TlSnCl3 (R-3)

The starting structure is a calculated one, made by putting other elements into a structure from the Materials Project or the Crystallography Open Database and relaxing it with the learned potential PET-OMat.

Structure relaxed by rVV10 in our DFT code. Also run on that structure: the hybrid HSE06 (our DFT code). Relaxed separately: r2SCAN+rVV10 (our DFT code).

Computing times, on virtual CPUs of a shared AMD EPYC server
Method | k-points | One run
rVV10 (our DFT code) | 4×4×4 | 22 s on 1 CPU
r2SCAN+rVV10 (our DFT code) | 4×4×4 | 14 s on 1 CPU
MVS (VASP) | 4×4×4 | not given
r2SCAN0 (VASP) | 2×2×2 | not given
HSE06 (our DFT code) | 2×2×2 | 38 s on 1 CPU
HSE06+BSE (VASP) | 4×4×4 | not given
One run is the wall time to compute the 10-atom cell from scratch, at fixed geometry with those k-points, plus any analysis of its bands, orbitals and charges, which differs between methods. The time of a method with +BSE in its name includes its semilocal bands and screening, but not the run whose gap it borrows.

Spin-orbit coupling is left out of the properties listed below, though the crystal holds Tl. The geometry comes from the rVV10 functional, which tends to make lattice constants too large, by up to about 3%.

Band gap (eV): rVV10 gives 3.04, HSE06 gives 4.09, r2SCAN+rVV10 gives 3.67
Formation energy (eV/atom): rVV10 gives −1.194, r2SCAN+rVV10 gives −1.202
Volume per atom (Å³): rVV10 gives 31.66, r2SCAN+rVV10 gives 31.26
Harmonic-mean electron mass (m_e): rVV10 gives 0.997, r2SCAN+rVV10 gives 0.853
Harmonic-mean hole mass (m_e): r2SCAN+rVV10 gives 1.95
Highest TO phonon at Γ (cm⁻¹): rVV10 gives 224, r2SCAN+rVV10 gives 256

In rVV10 the gap is indirect; the valence edge is mainly Cl p and Sn s. Local-orbital LDA in the program CP2K disagrees on the volume per atom, giving 28.90 Å³. Excitons were added by the Bethe-Salpeter equation (HSE06+BSE, in VASP), on r2SCAN bands moved rigidly to the gap of HSE06. In tests, such excitons' binding energies lay 10 to 90% above those of published calculations. The ions are held still. In a polar crystal their screening weakens the real binding, at times severalfold if it is well under 1 eV. The equation's k-mesh and limited bands can put its refractive index 5% off, or 10% near the absorption edge. HSE06's gap is often 1 to 3 eV too narrow in a wide-gap crystal, and about 1 eV in a thin film, which puts the excitons too low by as much, and an index up to 15% too high. In HSE06+BSE, the lowest direct exciton's binding energy is 0.74 eV and the mean refractive index at 589 nm is 2.35. The binding energy counts from the smallest direct gap, and that exciton is dark or weak.

At 0 K, rVV10 finds almost no stiffness against one strain.

The crystal is trigonal, R-3 (No. 148, hexagonal axes), with a = 8.051 Å, c = 16.919 Å. Its sites are Cl 18f (0.4151, 0.0636, 0.0836); Sn 6c (0, 0, 0.3502); Tl 6c (0, 0, 0.1081). Tl has 6 Cl at 3.15 to 3.19 Å; Sn has 6 Cl at 2.70 to 3.13 Å.